Relaxed structures: Tl

Shear strain was applied to pure Tl between [001] and [110]. The strain is the decrease of the right angle between them, in hundredths of a radian. Only the atoms relaxed in the strained cells.

Tl (Fm-3m), unstable to distortion according to a learned potential, relaxed in PBEsol (GPAW):
{"group": "Fm-3m", "cell": {"a": 4.821}, "sites": [["Tl", "4a", 0, 0, 0]]}

Tl (Fm-3m), +1.5% shear strain between [001] and [110], relaxed in PBEsol (GPAW):
{"group": "C2/m", "cell": {"a": 5.863, "b": 3.409, "c": 3.409, "beta": 124.69}, "sites": [["Tl", "2a", 0, 0, 0]]}

Tl (Fm-3m), +3% shear strain between [001] and [110], relaxed in PBEsol (GPAW):
{"group": "C2/m", "cell": {"a": 5.821, "b": 3.409, "c": 3.409, "beta": 124.11}, "sites": [["Tl", "2a", 0, 0, 0]]}

Tl (Fm-3m), +4.5% shear strain between [001] and [110], relaxed in PBEsol (GPAW):
{"group": "C2/m", "cell": {"a": 5.78, "b": 3.409, "c": 3.41, "beta": 123.54}, "sites": [["Tl", "2a", 0, 0, 0]]}
